Relaxed structures: ZrSnS2Se2

Sheets with different numbers of (100) layers were taken from layered ZrSnS2Se2, stacked as in the bulk. Indices refer to the conventional cell of the ordered crystal (P2/m). Each sheet stands free in vacuum, and its atoms and in-plane lattice relaxed.

A sheet of ZrSnS2Se2 (P2/m), 3 layers, relaxed in PBE+D3(BJ) (GPAW):
18
Lattice="3.7005 0 0 0 6.5658 0 0 0 27.9682" pbc="T T F"
Se 0 4.392 6.462
S 1.85 1.051 6.651
Zr 0 0.04 8.115
Sn 1.85 3.287 8.051
S 1.85 5.558 9.52
Se 0 2.264 9.701
Se 0 4.745 12.371
S 1.85 1.414 12.548
Zr 0 0.389 13.984
Sn 1.85 3.672 13.984
S 1.85 5.93 15.421
Se 0 2.599 15.597
Se 0 5.08 18.267
S 1.85 1.786 18.449
Zr 0 0.739 19.853
Sn 1.85 4.057 19.918
S 1.85 6.292 21.317
Se 0 2.952 21.506
